Relaxed structures: YScAlN3

Biaxial strain was applied to YScAlN3 in the (10-10) plane. Positive strain is tensile. The atoms and the rest of the lattice relaxed, so that the only stress is the imposed one.

YScAlN3 (P3m1), -0.8% biaxial strain in the (10-10) plane, relaxed in PBEsol (Quantum ESPRESSO):
{"group": "Cm", "cell": {"a": 5.538, "b": 3.154, "c": 7.639, "beta": 90.25}, "sites": [["Al", "2a", 0.4992, 0.5, 0.9936], ["N", "2a", 0.0011, 0, 0.5142], ["N", "2a", 0.1636, 0.5, 0.1367], ["N", "2a", 0.3359, 0, 0.847], ["Sc", "2a", 0.1682, 0.5, 0.6829], ["Y", "2a", 0.332, 0, 0.3255]]}

YScAlN3 (P3m1), -1.6% biaxial strain in the (10-10) plane, relaxed in PBEsol (Quantum ESPRESSO):
{"group": "Cm", "cell": {"a": 5.571, "b": 3.129, "c": 7.577, "beta": 90.49}, "sites": [["Al", "2a", 0.4983, 0.5, 0.9936], ["N", "2a", 0.0023, 0, 0.5143], ["N", "2a", 0.1605, 0.5, 0.1365], ["N", "2a", 0.3385, 0, 0.8469], ["Sc", "2a", 0.1695, 0.5, 0.6832], ["Y", "2a", 0.3308, 0, 0.3255]]}

YScAlN3 (P3m1), -2.4% biaxial strain in the (10-10) plane, relaxed in PBEsol (Quantum ESPRESSO):
{"group": "Cm", "cell": {"a": 5.605, "b": 3.103, "c": 7.516, "beta": 90.69}, "sites": [["Al", "2a", 0.4975, 0.5, 0.9936], ["N", "2a", 0.0034, 0, 0.5144], ["N", "2a", 0.1577, 0.5, 0.1363], ["N", "2a", 0.3409, 0, 0.8468], ["Sc", "2a", 0.1707, 0.5, 0.6835], ["Y", "2a", 0.3298, 0, 0.3255]]}

YScAlN3 (P3m1), -2.4% biaxial strain in the (10-10) plane, other dimensions held, relaxed in PBEsol (Quantum ESPRESSO):
{"group": "Cm", "cell": {"a": 5.507, "b": 3.103, "c": 7.516, "beta": 90.0}, "sites": [["Al", "2a", 0.4988, 0.5, 0.0067], ["N", "2a", 0.0017, 0, 0.4851], ["N", "2a", 0.1625, 0.5, 0.8643], ["N", "2a", 0.3367, 0, 0.1525], ["Sc", "2a", 0.1687, 0.5, 0.3166], ["Y", "2a", 0.3317, 0, 0.6748]]}
